Relaxed structures: GaAl2N3

Biaxial strain was applied to GaAl2N3 in the (001) plane. Positive strain is tensile. Indices refer to the conventional cell of the ordered crystal (Immm). On the cubic axes of the simpler crystal in which Al and Ga aren't told apart, (001) is of the type {110}. The atoms and the rest of the lattice relaxed, so that the only stress is the imposed one.

GaAl2N3 (Immm), -2% biaxial strain in the (001) plane, relaxed in PBE (VASP):
{"group": "Immm", "cell": {"a": 2.869, "b": 4.057, "c": 8.855}, "sites": [["Al", "4j", 0, 0.5, 0.3328], ["Ga", "2d", 0, 0.5, 0], ["N", "2a", 0, 0, 0], ["N", "4i", 0, 0, 0.3268]]}

GaAl2N3 (Immm), -1% biaxial strain in the (001) plane, relaxed in PBE (VASP):
{"group": "Immm", "cell": {"a": 2.899, "b": 4.098, "c": 8.821}, "sites": [["Al", "4j", 0, 0.5, 0.3329], ["Ga", "2d", 0, 0.5, 0], ["N", "2a", 0, 0, 0], ["N", "4i", 0, 0, 0.3269]]}

GaAl2N3 (Immm), +1% biaxial strain in the (001) plane, relaxed in PBE (VASP):
{"group": "Immm", "cell": {"a": 2.957, "b": 4.181, "c": 8.763}, "sites": [["Al", "4j", 0, 0.5, 0.333], ["Ga", "2d", 0, 0.5, 0], ["N", "2a", 0, 0, 0], ["N", "4i", 0, 0, 0.327]]}

GaAl2N3 (Immm), +2% biaxial strain in the (001) plane, relaxed in PBE (VASP):
{"group": "Immm", "cell": {"a": 2.986, "b": 4.222, "c": 8.738}, "sites": [["Al", "4j", 0, 0.5, 0.333], ["Ga", "2d", 0, 0.5, 0], ["N", "2a", 0, 0, 0], ["N", "4i", 0, 0, 0.3271]]}

GaAl2N3 (Immm), +2% biaxial strain in the (001) plane, other dimensions held, relaxed in PBE (VASP):
{"group": "Immm", "cell": {"a": 2.986, "b": 4.222, "c": 8.79}, "sites": [["Al", "4j", 0, 0.5, 0.333], ["Ga", "2d", 0, 0.5, 0], ["N", "2a", 0, 0, 0], ["N", "4i", 0, 0, 0.327]]}
